TiSn3S6Se2 (C2)

The starting structure is that of SnS2 (Fd-3m), with 1/4 of the Sn replaced by Ti and 1/4 of the S replaced by Se in one ordered arrangement.

Method
Structure relaxed by r2SCAN in the program VASP. Also run on that structure: the hybrid HSE03 (VASP). Relaxed separately: PBEsol (VASP) and the machine-learned potential PET-OMat-S.

Computing times, on virtual CPUs of a shared Intel Xeon server
Method | k-points | One run
r2SCAN (VASP) | 5×5×5 | not given
r2SCAN (GPAW) | 5×5×5 | 11 min on 8 CPUs
PBEsol (VASP) | 5×5×5 | not given
GLLB-SC (GPAW) | 5×5×5 | 2.3 min on 6 CPUs
HSE03 (VASP) | 3×3×3 | not given
PET-OMat-S | n/a | under 1 s on 1 CPU
One run is the wall time to compute the 12-atom cell from scratch, at fixed geometry with those k-points, plus any analysis of its bands, orbitals and charges, which differs between methods.

The formation energy's elemental references include the S8 molecule.

Structure
Monoclinic, C2 (No. 5), with a = 12.621 Å, b = 7.394 Å, c = 7.391 Å, β = 124.2°
S 4c (0.2531, 0.127, 0.245), 4c (0.2350, 0.623, 0.229), 4c (0.0050, 0.385, 0.757)
Ti 2a (0, 0.592, 0)
Se 4c (0.0105, 0.874, 0.244)
Sn 2b (0, 0.634, 1/2), 4c (0.2557, 0.378, 0.003)

Ti has 4 S at 2.39 to 2.46 and 2 Se at 2.71 Å.

Properties
Band gap (eV): r2SCAN gives 0.50, HSE03 gives 0.78, PBEsol gives 0.05
Formation energy (eV/atom): r2SCAN gives −0.671, PBEsol gives −0.575, PET-OMat-S gives −0.543
Volume per atom (Å³): r2SCAN gives 23.77, PBEsol gives 23.12, PET-OMat-S gives 24.31
Bulk modulus (GPa): PET-OMat-S gives 37
Harmonic-mean electron mass (m_e): r2SCAN gives 0.474
Harmonic-mean hole mass (m_e): r2SCAN gives 0.61

In r2SCAN the gap is nearly direct; the valence edge is mainly Se p and S p; the conduction edge is mainly Sn s, S p and Ti d.

Stability
At 0 K, PET-OMat-S finds no imaginary vibration at the zone centre.